Relaxed structures from a DFT study of Sb on Ga's site in GaP (F-43m)

They can include metastable forms, forms that only their symmetry keeps from distorting, and reference structures, such as a clean host or a free molecule. Many lattices were held, and may come from another functional.

A supercell with the defect (31 Ga, 32 P and 1 Sb atoms, charge +2), relaxed in r2SCAN:
64
Lattice="0 10.9335 0 -10.9335 0 0 0 0 10.9335" pbc="T T T"
Ga -5.467 0 0
Sb 0 0 0
Ga -2.78 2.78 0.047
Ga -5.467 5.467 0
Ga 0 5.467 0
Ga -8.154 8.154 0.047
P -9.491 1.443 1.443
P -4.114 1.369 1.369
P -6.829 4.105 1.375
P -1.369 4.114 1.369
P -9.565 6.82 1.369
P -4.106 6.828 1.375
P -1.443 9.491 1.443
P -6.82 9.565 1.369
Ga -5.467 2.742 2.742
Ga -8.192 5.467 2.742
Ga -2.742 5.467 2.742
Ga -5.467 8.192 2.742
Ga -2.78 0.047 2.78
Ga -0.047 2.78 2.78
Ga -10.887 8.154 2.78
Ga -8.154 10.887 2.78
P -6.829 1.375 4.106
P -1.369 1.369 4.114
P -9.559 4.105 4.106
P -4.103 4.102 4.103
P -6.832 6.831 4.103
P -1.375 6.828 4.106
P -9.565 9.565 4.114
P -4.106 9.559 4.106
Ga -5.467 0 5.467
Ga 0 0 5.467
Ga -8.192 2.742 5.467
Ga -2.742 2.742 5.467
Ga -5.467 5.467 5.467
Ga 0 5.467 5.467
Ga -8.192 8.192 5.467
Ga -2.742 8.192 5.467
P -9.565 1.369 6.82
P -4.106 1.375 6.829
P -6.832 4.102 6.831
P -1.375 4.105 6.829
P -9.559 6.828 6.829
P -4.103 6.831 6.831
P -6.829 9.559 6.829
P -1.369 9.565 6.82
Ga -8.154 0.047 8.154
Ga -5.467 2.742 8.192
Ga -10.887 2.78 8.154
Ga -8.192 5.467 8.192
Ga -2.742 5.467 8.192
Ga -5.467 8.192 8.192
Ga -0.047 8.154 8.154
Ga -2.78 10.887 8.154
P -1.443 1.443 9.491
P -9.491 9.491 9.491
P -6.82 1.369 9.565
P -9.565 4.114 9.565
P -4.106 4.105 9.559
P -6.829 6.828 9.559
P -1.369 6.82 9.565
P -4.114 9.565 9.565
Ga -8.154 2.78 10.887
Ga -2.78 8.154 10.887

A supercell with the defect (107 Ga, 108 P and 1 Sb atoms, charge +2), relaxed in r2SCAN:
216
Lattice="0 16.4002 0 -16.4002 0 0 0 0 16.4002" pbc="T T T"
Ga -10.911 0 0
Ga -5.49 0 0
Ga -8.2 2.738 0
Ga -2.785 2.785 0.049
Ga -5.476 5.475 0.005
Ga 0 5.489 0
Ga -13.662 8.2 0
Ga -8.2 8.2 -0.001
Ga -2.738 8.2 0
Ga -10.925 10.925 0.005
Ga 0 10.911 0
Ga -13.615 13.615 0.049
Ga -8.2 13.662 0
Sb -0.002 16.398 0.002
P -14.955 1.445 1.44
P -9.561 1.368 1.368
P -4.121 1.369 1.37
P -12.291 4.109 1.375
P -6.837 4.103 1.367
P -1.369 4.121 1.369
P -15.032 6.839 1.368
P -9.565 6.835 1.369
P -4.104 6.837 1.367
P -12.297 9.563 1.367
P -6.836 9.564 1.369
P -1.369 9.561 1.369
P -15.031 12.279 1.37
P -9.564 12.297 1.367
P -4.111 12.29 1.377
P -12.279 15.031 1.369
P -6.839 15.031 1.369
P -1.447 14.953 1.447
Ga -8.2 0 2.738
Ga -10.921 2.735 2.735
Ga -5.484 2.747 2.747
Ga -13.665 5.479 2.735
Ga -8.201 5.47 2.736
Ga -2.747 5.484 2.747
Ga -10.93 8.199 2.736
Ga -5.471 8.2 2.737
Ga 0 8.2 2.738
Ga -13.653 10.916 2.748
Ga -8.2 10.929 2.737
Ga -2.736 10.919 2.736
Ga -10.916 13.653 2.747
Ga -5.481 13.664 2.736
Ga -2.787 0.048 2.787
Ga -0.049 2.785 2.785
Ga -16.352 13.613 2.787
Ga -13.615 16.351 2.785
P -12.291 1.375 4.108
P -6.837 1.366 4.104
P -1.37 1.369 4.121
P -15.025 4.109 4.108
P -9.566 4.102 4.102
P -4.104 4.103 4.104
P -12.298 6.835 4.102
P -6.835 6.834 4.102
P -1.367 6.837 4.104
P -15.034 9.563 4.104
P -9.566 9.565 4.102
P -4.103 9.564 4.103
P -12.297 12.297 4.104
P -6.836 12.297 4.103
P -1.377 12.29 4.111
P -15.031 15.031 4.121
P -9.564 15.033 4.104
P -4.111 15.023 4.111
Ga -5.477 0.005 5.477
Ga 0 0 5.49
Ga -13.665 2.735 5.479
Ga -8.201 2.737 5.471
Ga -2.748 2.747 5.484
Ga -10.931 5.469 5.468
Ga -5.472 5.471 5.472
Ga -0.005 5.475 5.476
Ga -13.664 8.199 5.471
Ga -8.2 8.2 5.469
Ga -2.737 8.2 5.471
Ga -16.395 10.923 5.477
Ga -10.929 10.928 5.472
Ga -5.47 10.931 5.47
Ga -13.653 13.653 5.484
Ga -8.2 13.663 5.471
Ga -2.736 13.664 5.481
Ga -10.925 16.396 5.476
P -15.032 1.368 6.838
P -9.565 1.368 6.835
P -4.104 1.366 6.837
P -12.298 4.102 6.834
P -6.834 4.101 6.834
P -1.367 4.103 6.837
P -15.032 6.835 6.835
P -9.567 6.834 6.834
P -4.102 6.834 6.835
P -12.299 9.566 6.834
P -6.834 9.566 6.834
P -1.369 9.564 6.836
P -15.034 12.296 6.837
P -9.566 12.298 6.835
P -4.103 12.297 6.836
P -12.297 15.033 6.837
P -6.836 15.031 6.836
P -1.369 15.031 6.839
Ga -13.662 0 8.2
Ga -8.2 0.001 8.2
Ga -2.738 0 8.2
Ga -10.929 2.737 8.198
Ga -5.471 2.737 8.201
Ga 0 2.738 8.2
Ga -13.663 5.471 8.198
Ga -8.2 5.469 8.2
Ga -2.736 5.47 8.201
Ga -10.931 8.2 8.2
Ga -5.469 8.2 8.2
Ga 0.001 8.2 8.2
Ga -13.664 10.929 8.201
Ga -8.2 10.931 8.2
Ga -2.737 10.929 8.2
Ga -10.93 13.664 8.201
Ga -5.471 13.663 8.2
Ga 0 13.662 8.2
P -12.296 1.367 9.562
P -6.835 1.368 9.565
P -1.368 1.368 9.561
P -15.033 4.104 9.562
P -9.565 4.102 9.565
P -4.102 4.102 9.566
P -12.299 6.835 9.565
P -6.834 6.834 9.567
P -1.369 6.835 9.565
P -15.032 9.566 9.565
P -9.567 9.566 9.567
P -4.102 9.565 9.566
P -12.298 12.298 9.566
P -6.835 12.298 9.566
P -1.367 12.297 9.564
P -15.032 15.032 9.561
P -9.565 15.032 9.565
P -4.104 15.033 9.564
Ga -10.924 0.006 10.924
Ga 0 0 10.911
Ga -13.651 2.749 10.914
Ga -8.198 2.737 10.929
Ga -2.735 2.735 10.921
Ga -16.394 5.476 10.924
Ga -10.927 5.473 10.927
Ga -5.468 5.469 10.931
Ga -13.663 8.202 10.929
Ga -8.2 8.2 10.931
Ga -2.736 8.199 10.93
Ga -10.931 10.932 10.931
Ga -5.472 10.928 10.929
Ga -0.005 10.925 10.925
Ga -13.665 13.665 10.921
Ga -8.201 13.664 10.93
Ga -2.747 13.653 10.916
Ga -5.476 16.396 10.925
P -15.029 1.371 12.277
P -9.562 1.367 12.296
P -4.108 1.375 12.291
P -12.295 4.105 12.295
P -6.834 4.102 12.298
P -1.375 4.109 12.291
P -15.033 6.838 12.296
P -9.565 6.835 12.299
P -4.102 6.835 12.298
P -12.298 9.566 12.298
P -6.834 9.566 12.299
P -1.367 9.563 12.297
P -15.025 12.292 12.291
P -9.566 12.298 12.298
P -4.104 12.297 12.297
P -12.291 15.025 12.291
P -6.837 15.033 12.297
P -1.369 15.031 12.279
Ga -13.613 0.052 13.613
Ga -16.348 2.787 13.613
Ga -0.049 13.615 13.615
Ga -2.785 16.351 13.615
Ga -8.2 0 13.662
Ga -10.914 2.749 13.651
Ga -5.479 2.735 13.665
Ga -13.651 5.486 13.651
Ga -8.198 5.471 13.663
Ga -2.735 5.479 13.665
Ga -10.929 8.202 13.663
Ga -5.471 8.199 13.664
Ga 0 8.2 13.662
Ga -13.665 10.921 13.665
Ga -8.201 10.929 13.664
Ga -2.748 10.916 13.653
Ga -10.921 13.665 13.665
Ga -5.484 13.653 13.653
P -12.277 1.371 15.029
P -6.838 1.368 15.032
P -1.44 1.445 14.955
P -15.029 4.123 15.029
P -9.562 4.104 15.033
P -4.108 4.109 15.025
P -12.296 6.838 15.033
P -6.835 6.835 15.032
P -1.368 6.839 15.032
P -15.032 9.562 15.032
P -9.565 9.566 15.032
P -4.104 9.563 15.034
P -12.291 12.292 15.025
P -6.837 12.296 15.034
P -1.37 12.279 15.031
P -14.955 14.96 14.955
P -9.561 15.032 15.032
P -4.121 15.031 15.031
Ga -13.613 2.787 16.348
Ga -10.924 5.476 16.394
Ga -5.477 10.923 16.395
Ga -2.787 13.613 16.352

A supercell with the defect (31 Ga, 32 P and 1 Sb atoms, charge +2), relaxed in HSE06 with r2SCAN's correction to the forces for the k-mesh:
64
Lattice="0 10.9251 0 -10.9251 0 0 0 0 10.9251" pbc="T T T"
Ga -5.463 0 0
Ga -2.777 2.776 0.048
Ga -5.463 5.462 0.001
Ga 0 5.462 0
Ga -8.149 8.148 0.048
P -9.491 1.434 1.435
P -4.111 1.368 1.367
P -6.823 4.102 1.373
P -1.367 4.112 1.367
P -9.557 6.814 1.367
P -4.1 6.825 1.372
P -1.431 9.494 1.431
P -6.814 9.558 1.367
Ga -5.464 2.739 2.74
Ga -8.186 5.462 2.74
Ga -2.74 5.463 2.74
Ga -5.462 8.185 2.74
Ga -2.775 0.047 2.775
Ga -0.048 2.776 2.777
Ga -10.879 8.15 2.775
Ga -8.149 10.877 2.777
P -6.824 1.374 4.101
P -1.367 1.368 4.111
P -9.551 4.102 4.101
P -4.099 4.1 4.099
P -6.825 6.827 4.099
P -1.372 6.825 4.1
P -9.557 9.558 4.111
P -4.1 9.553 4.1
Ga -5.463 -0.001 5.463
Ga 0 0 5.463
Ga -8.187 2.739 5.463
Ga -2.74 2.739 5.464
Ga -5.463 5.462 5.463
Ga -0.001 5.462 5.463
Ga -8.186 8.185 5.464
Ga -2.74 8.185 5.462
P -9.558 1.367 6.815
P -4.101 1.374 6.824
P -6.826 4.099 6.826
P -1.373 4.102 6.823
P -9.551 6.824 6.824
P -4.099 6.827 6.825
P -6.823 9.552 6.823
P -1.367 9.558 6.814
Ga -0.048 8.148 8.149
Ga -2.777 10.877 8.149
Ga -8.15 0.045 8.15
Ga -5.463 2.739 8.187
Ga -10.88 2.775 8.15
Ga -8.187 5.462 8.187
Ga -2.74 5.462 8.186
Ga -5.464 8.185 8.186
P -1.435 1.434 9.491
P -9.491 9.49 9.491
P -6.815 1.367 9.558
P -9.558 4.11 9.558
P -4.101 4.102 9.551
P -6.824 6.824 9.551
P -1.367 6.814 9.557
P -4.111 9.558 9.557
Sb -10.924 0.001 10.924
Ga -8.15 2.775 10.88
Ga -2.775 8.15 10.879

A supercell with the defect (31 Ga, 32 P and 1 Sb atoms, charge +2), relaxed in PBEsol with r2SCAN's correction to the forces for the k-mesh:
64
Lattice="0 10.9486 0 -10.9486 0 0 0 0 10.9486" pbc="T T T"
Ga -5.475 -0.001 0.001
Ga -2.782 2.781 0.047
Ga -5.475 5.474 0
Ga -0.001 5.473 0.001
Ga -8.168 8.166 0.047
Sb -0.001 10.947 0.001
P -9.501 1.447 1.445
P -4.12 1.371 1.37
P -6.837 4.111 1.376
P -1.37 4.121 1.37
P -9.578 6.829 1.37
P -4.111 6.838 1.377
P -1.446 9.503 1.446
P -6.827 9.579 1.37
Ga -5.475 2.745 2.746
Ga -8.204 5.474 2.746
Ga -2.746 5.473 2.746
Ga -5.475 8.202 2.746
Ga -2.783 0.046 2.783
Ga -0.047 2.781 2.782
Ga -10.903 8.166 2.783
Ga -8.168 10.901 2.782
P -6.837 1.378 4.11
P -1.37 1.371 4.12
P -9.571 4.111 4.11
P -4.108 4.109 4.108
P -6.84 6.841 4.108
P -1.377 6.838 4.111
P -9.578 9.579 4.12
P -4.111 9.572 4.111
Ga -5.475 0 5.475
Ga -0.001 -0.001 5.475
Ga -8.203 2.745 5.474
Ga -2.746 2.745 5.475
Ga -5.475 5.474 5.475
Ga 0 5.474 5.475
Ga -8.204 8.203 5.475
Ga -2.746 8.202 5.475
P -9.577 1.371 6.827
P -4.11 1.378 6.837
P -6.84 4.109 6.84
P -1.376 4.111 6.837
P -9.571 6.839 6.837
P -4.108 6.841 6.84
P -6.837 9.572 6.837
P -1.37 9.579 6.827
Ga -8.168 0.047 8.168
Ga -5.474 2.745 8.203
Ga -10.902 2.781 8.168
Ga -8.203 5.474 8.203
Ga -2.746 5.474 8.204
Ga -5.475 8.203 8.204
Ga -0.047 8.166 8.168
Ga -2.782 10.901 8.168
P -1.445 1.447 9.501
P -9.501 9.504 9.501
P -6.827 1.371 9.577
P -9.577 4.122 9.577
P -4.109 4.111 9.571
P -6.837 6.839 9.571
P -1.37 6.829 9.578
P -4.12 9.579 9.578
Ga -8.168 2.781 10.902
Ga -2.783 8.166 10.903
